Computed properties of SnP2O6F2 (P-3)

The starting structure is a calculated one from the Open Quantum Materials Database.

Method
The geometry is from r2SCAN+D3(BJ) (VASP, 520 eV cutoff) under symmetry constraints. Single-point runs followed with the hybrid HSE06+D3(BJ) (VASP).

Computing times, on virtual CPUs of a shared AMD EPYC server
Method | k-points | One run
r2SCAN+D3(BJ) (VASP) | 6×6×4 | not given
r2SCAN+D3(BJ) (GPAW) | 6×6×4 | 6.1 min on 8 CPUs
MS2 (GPAW) | 6×6×4 | 5.7 min on 8 CPUs
DD-r2SCANH (VASP) | 3×3×2 | not given
HSE06+D3(BJ) (VASP) | 3×3×2 | not given
HSE06+BSE (VASP) | 5×5×3 | not given
One run is the wall time to compute the 11-atom cell from scratch, at fixed geometry with those k-points, plus any analysis of its bands, orbitals and charges, which differs between methods. One run of DD-r2SCANH (VASP) leaves out the run for its permittivity. The time of a method with +BSE in its name includes its semilocal bands and screening, but not the run whose gap it borrows.

The formation energy's elemental references include orthorhombic P.

Properties
Method | Band gap (eV) | Formation energy (eV/atom) | Volume per atom (Å³) | Harmonic-mean electron mass (m_e)
r2SCAN+D3(BJ) | 5.44 | −2.454 | 13.15 | 0.736
HSE06+D3(BJ) | 6.63 | n/a | n/a | n/a

In r2SCAN+D3(BJ) the gap is indirect; the valence edge is mainly O p; the conduction edge is mainly Sn s and O s. The hybrid DD-r2SCANH in the program VASP disagrees on the band gap, giving 9.37 eV. Local-orbital LDA in the program SIESTA disagrees on the harmonic-mean electron mass, giving 0.969 m_e. Excitons were added by the Bethe-Salpeter equation (HSE06+BSE, in VASP), on r2SCAN bands moved rigidly to the gap of HSE06+D3(BJ). In tests, such excitons' binding energies lay 10 to 90% above those of published calculations. The ions are held still. In a polar crystal their screening weakens the real binding, at times severalfold if it is well under 1 eV. The equation's k-mesh and limited bands can put its refractive index 5% off, or 10% near the absorption edge. HSE06's gap is often 1 to 3 eV too narrow in a wide-gap crystal, and about 1 eV in a thin film, which puts the excitons too low by as much, and an index up to 15% too high. In HSE06+BSE, the lowest direct exciton's binding energy is 1.73 eV, the lowest bright exciton's energy is 5.38 eV and the mean refractive index at 589 nm is 1.63. The binding energy counts from the smallest direct gap, and that exciton is dark or weak.

Stability
At 0 K, the machine-learned potential SevenNet-0+D3(BJ) finds no imaginary vibration in a supercell of 44 atoms.

Structure
The crystal is trigonal (P-3). Its primitive cell in JSON:
{"lattice_angstrom": [[5.0284, 0.0, 0.0], [-2.5142, 4.3547, 0.0], [0.0, 0.0, 6.6038]], "species": ["O", "O", "O", "O", "O", "O", "F", "F", "P", "P", "Sn"], "fractional": [[0.6434, 0.9304, 0.8203], [0.3566, 0.0696, 0.1797], [0.2869, 0.3566, 0.8203], [0.7131, 0.6434, 0.1797], [0.0696, 0.7131, 0.8203], [0.9304, 0.2869, 0.1797], [0.3333, 0.6667, 0.5264], [0.6667, 0.3333, 0.4736], [0.3333, 0.6667, 0.76], [0.6667, 0.3333, 0.24], [0.0, 0.0, 0.0]]}